Relaxed structures: Mg6ZnGa2

In Mg6ZnGa2, a fraction x of the Ga atoms was replaced by In. Every composition used one cell of 18 atoms with 4 of these sites, and the atoms and the lattice relaxed.

Mg6ZnGa2 (P-62m), relaxed in LDA (VASP):
{"group": "P-62m", "cell": {"a": 7.7, "c": 3.26}, "sites": [["Ga", "2d", "1/3", "2/3", 0.5], ["Mg", "3f", 0, 0.6211, 0], ["Mg", "3g", 0, 0.2777, 0.5], ["Zn", "1a", 0, 0, 0]]}

Mg12Zn2InGa3 (P-6), relaxed in PBEsol (our DFT code):
{"group": "P-6", "cell": {"a": 7.884, "c": 6.638}, "sites": [["Ga", "1c", "1/3", "2/3", 0], ["Ga", "1d", "1/3", "2/3", 0.5], ["Ga", "1e", "2/3", "1/3", 0], ["In", "1f", "2/3", "1/3", 0.5], ["Mg", "3j", 0.2915, 0.2876, 0], ["Mg", "3k", 0.0032, 0.7414, 0.5], ["Mg", "6l", 0.0085, 0.38, 0.2467], ["Zn", "2g", 0, 0, 0.2197]]}

Mg12Zn2InGa3 (P-6), relaxed in LDA (VASP):
{"group": "P-6", "cell": {"a": 7.764, "c": 6.572}, "sites": [["Ga", "1c", "1/3", "2/3", 0], ["Ga", "1d", "1/3", "2/3", 0.5], ["Ga", "1f", "2/3", "1/3", 0.5], ["In", "1e", "2/3", "1/3", 0], ["Mg", "3j", 0.0032, 0.2608, 0], ["Mg", "3k", 0.2903, 0.0039, 0.5], ["Mg", "6l", 0.0085, 0.628, 0.2534], ["Zn", "2g", 0, 0, 0.2796]]}

Mg12Zn2InGa3 (P-6), relaxed in HSE06 (our DFT code):
{"group": "P-6", "cell": {"a": 7.967, "c": 6.663}, "sites": [["Ga", "1c", "1/3", "2/3", 0], ["Ga", "1e", "2/3", "1/3", 0], ["Ga", "1f", "2/3", "1/3", 0.5], ["In", "1d", "1/3", "2/3", 0.5], ["Mg", "3j", 0.0035, 0.2922, 0], ["Mg", "3k", 0.2683, 0.0041, 0.5], ["Mg", "6l", 0.3782, 0.3701, 0.2464], ["Zn", "2g", 0, 0, 0.2255]]}

Mg6ZnInGa (P-62c), relaxed in PBEsol (our DFT code):
{"group": "P-62c", "cell": {"a": 7.962, "c": 6.666}, "sites": [["Ga", "2c", "1/3", "2/3", 0.25], ["In", "2d", "1/3", "2/3", 0.75], ["Mg", "6g", 0, 0.6273, 0], ["Mg", "6h", 0.0081, 0.2786, 0.25], ["Zn", "2a", 0, 0, 0]]}

Mg6ZnInGa (P-62c), relaxed in LDA (VASP):
{"group": "P-62c", "cell": {"a": 7.835, "c": 6.613}, "sites": [["Ga", "2c", "1/3", "2/3", 0.25], ["In", "2d", "1/3", "2/3", 0.75], ["Mg", "6g", 0, 0.6266, 0], ["Mg", "6h", 0.0081, 0.2771, 0.25], ["Zn", "2a", 0, 0, 0]]}

Mg6ZnInGa (P-62c), relaxed in HSE06 (our DFT code):
{"group": "P-62c", "cell": {"a": 8.042, "c": 6.699}, "sites": [["Ga", "2d", "1/3", "2/3", 0.75], ["In", "2c", "1/3", "2/3", 0.25], ["Mg", "6g", 0, 0.3708, 0], ["Mg", "6h", 0.0084, 0.7267, 0.75], ["Zn", "2a", 0, 0, 0]]}

Mg12Zn2In3Ga (P-6), relaxed in PBEsol (our DFT code):
{"group": "P-6", "cell": {"a": 8.019, "c": 6.722}, "sites": [["Ga", "1a", 0, 0, 0], ["In", "1b", 0, 0, 0.5], ["In", "1c", "1/3", "2/3", 0], ["In", "1d", "1/3", "2/3", 0.5], ["Mg", "3j", 0.3759, 0.3268, 0], ["Mg", "3k", 0.4156, 0.3358, 0.5], ["Mg", "6l", 0.033, 0.3272, 0.2458], ["Zn", "2i", "2/3", "1/3", 0.215]]}

Mg12Zn2In3Ga (P-6), relaxed in LDA (VASP):
{"group": "P-6", "cell": {"a": 7.897, "c": 6.657}, "sites": [["Ga", "1b", 0, 0, 0.5], ["In", "1a", 0, 0, 0], ["In", "1c", "1/3", "2/3", 0], ["In", "1d", "1/3", "2/3", 0.5], ["Mg", "3j", 0.4165, 0.0806, 0], ["Mg", "3k", 0.3773, 0.0505, 0.5], ["Mg", "6l", 0.0335, 0.7063, 0.2543], ["Zn", "2i", "2/3", "1/3", 0.2841]]}

Mg12Zn2In3Ga (P-6), relaxed in HSE06 (our DFT code):
{"group": "P-6", "cell": {"a": 8.095, "c": 6.767}, "sites": [["Ga", "1a", 0, 0, 0], ["In", "1b", 0, 0, 0.5], ["In", "1c", "1/3", "2/3", 0], ["In", "1d", "1/3", "2/3", 0.5], ["Mg", "3j", 0.3749, 0.3266, 0], ["Mg", "3k", 0.4112, 0.3356, 0.5], ["Mg", "6l", 0.0316, 0.3272, 0.2456], ["Zn", "2i", "2/3", "1/3", 0.2189]]}

Mg6ZnIn2 (P-62m), relaxed in PBEsol (our DFT code):
{"group": "P-62m", "cell": {"a": 8.075, "c": 3.392}, "sites": [["In", "2d", "1/3", "2/3", 0.5], ["Mg", "3f", 0, 0.6332, 0], ["Mg", "3g", 0, 0.2682, 0.5], ["Zn", "1a", 0, 0, 0]]}

Mg6ZnIn2 (P-62m), relaxed in LDA (VASP):
{"group": "P-62m", "cell": {"a": 7.954, "c": 3.36}, "sites": [["In", "2d", "1/3", "2/3", 0.5], ["Mg", "3f", 0, 0.3672, 0], ["Mg", "3g", 0, 0.7331, 0.5], ["Zn", "1a", 0, 0, 0]]}

Mg6ZnIn2 (P-62m), relaxed in HSE06 (our DFT code):
{"group": "P-62m", "cell": {"a": 8.158, "c": 3.408}, "sites": [["In", "2d", "1/3", "2/3", 0.5], ["Mg", "3f", 0, 0.365, 0], ["Mg", "3g", 0, 0.7287, 0.5], ["Zn", "1a", 0, 0, 0]]}
